Relaxed structures: ScHS2

Biaxial strain was applied to ScHS2 in the (010) plane. Positive strain is tensile. Indices refer to the conventional cell of the ordered crystal (Cmc21). The atoms and the rest of the lattice relaxed, so that the only stress is the imposed one.

ScHS2 (Cmc21), +0.5% biaxial strain in the (010) plane, relaxed in PBE+D3(BJ) (VASP):
{"group": "Cmc2_1", "cell": {"a": 3.738, "b": 15.886, "c": 5.11}, "sites": [["H", "4a", 0, 0.0397, 0.9596], ["S", "4a", 0, 0.0783, 0.7205], ["S", "4a", 0, 0.3033, 0.7527], ["Sc", "4a", 0, 0.3109, 0.2559]]}

ScHS2 (Cmc21), +1% biaxial strain in the (010) plane, relaxed in PBE+D3(BJ) (VASP):
{"group": "Cmc2_1", "cell": {"a": 3.756, "b": 15.771, "c": 5.135}, "sites": [["H", "4a", 0, 0.0375, 0.9572], ["S", "4a", 0, 0.0779, 0.7212], ["S", "4a", 0, 0.3036, 0.7533], ["Sc", "4a", 0, 0.3109, 0.2571]]}

ScHS2 (Cmc21), +1.5% biaxial strain in the (010) plane, relaxed in PBE+D3(BJ) (VASP):
{"group": "Cmc2_1", "cell": {"a": 3.775, "b": 15.669, "c": 5.161}, "sites": [["H", "4a", 0, 0.0359, 0.9554], ["S", "4a", 0, 0.0777, 0.7219], ["S", "4a", 0, 0.3038, 0.7536], ["Sc", "4a", 0, 0.3109, 0.2579]]}

ScHS2 (Cmc21), +1.5% biaxial strain in the (010) plane, other dimensions held, relaxed in PBE+D3(BJ) (VASP):
{"group": "Cmc2_1", "cell": {"a": 3.775, "b": 15.978, "c": 5.161}, "sites": [["H", "4a", 0, 0.0413, 0.9578], ["S", "4a", 0, 0.0795, 0.7211], ["S", "4a", 0, 0.3023, 0.753], ["Sc", "4a", 0, 0.3105, 0.2568]]}
